Crystal record: ScMn2NbO6 (R3)

The starting structure is that of ScSbNi2O6 (R3), with Ni replaced by Mn, and Sb replaced by Nb.

VASP relaxed the atoms and the lattice in PBE+U, with PBE PAW potentials (O, Sc_sv, Mn_pv, Nb_pv), a 520 eV cutoff, Gaussian smearing of 0.05 eV, U = 3.9 eV on Mn d and 5×5×5 k-points along the computed cell's own vectors. r2SCAN was run once at that geometry, with no U, from the same starting spins. The spins are collinear and spin–orbit coupling is left out, so no moment has an orbital part. An atom's moment is the part within a sphere round it, so the atoms' moments needn't add up to the cell's. In a test, such moments on V to Ni lay typically 0.2 to 0.4 μB from measured ordered moments. In a test, a search of spin orders like the one below ended with antiparallel spins for three in four known antiferromagnets, and with parallel ones for seven in eight ferromagnets.

Computing times, on virtual CPUs of a shared server
Method | k-points | Work | Runs | Total CPU time
PBE+U (VASP) | 5×5×5 | 1 cell of 10 atoms, relaxed | 7 | 59 min
r2SCAN (VASP) | 5×5×5 | 1 cell of 10 atoms, fixed geometry | 1 | 7.6 min
A total includes any relaxation, mostly from another method's geometry, and further runs for band edges, spin states, other properties or references, whose cells and meshes can differ.

The PBE+U formation energy is against the pure elements, each relaxed by the same method but with no U on Mn. It includes the fitted corrections of Wang et al. (2021) that the Materials Project uses: −0.687 eV for each O and −1.668 eV for each Mn. In a test on known compounds, such values lay typically 0.05 eV per atom from measured enthalpies, and over 0.18 in one case of ten. It doesn't show whether the crystal is stable against other compounds.

The crystal is trigonal, R3 (No. 146, hexagonal axes), with a = 5.388 Å, c = 14.384 Å. These and the sites are of the conventional cell, and the computed one has 10 atoms.

Element | Site | Position | Spin moment in PBE+U (μB) | Spin moment in r2SCAN (μB)
O | 9b | 0.3286, 0.0388, 0.0851 | −0.01 | −0.01
O | 9b | 0.3074, 0.3605, 0.2548 | 0.00 | 0.00
Sc | 3a | 0, 0, 0.1893 | −0.02 | −0.02
Mn | 3a | 0, 0, 0.4746 | 4.58 | 4.48
Mn | 3a | 0, 0, 0.9679 | −4.59 | −4.49
Nb | 3a | 0, 0, 0.6869 | 0.05 | 0.07

Property | Method and value
Net spin moment of the 10-atom cell | PBE+U gives 0.00 μB, r2SCAN gives 0.00 μB
Formation energy | PBE+U gives −2.877 eV/atom
Volume | PBE+U gives 12.05 Å³ per atom

In PBE+U the state given has antiparallel spins that cancel, and a gap at the computed k-points. Its spins started with sizes of 5 μB on Mn. The crystal was first relaxed from a start with parallel spins, and two other patterns of signs were then tried at that geometry. The lower lay 22 meV per atom of Mn below the first state, so it was relaxed in its turn and is the one given. The first had parallel spins, with a net moment of 10.00 μB for this cell. An order that wasn't tried may lie lower. The relaxation kept the symmetry of the atoms and their starting spins. Any distortions of under 0.02 Å were then averaged out.

The measured lattice constant a is 5.32561 Å (Feng et al., 2019), while PBE+U gives 5.388 Å. The measured lattice constant c is 14.1787 Å (Feng et al., 2019), while PBE+U gives 14.384 Å.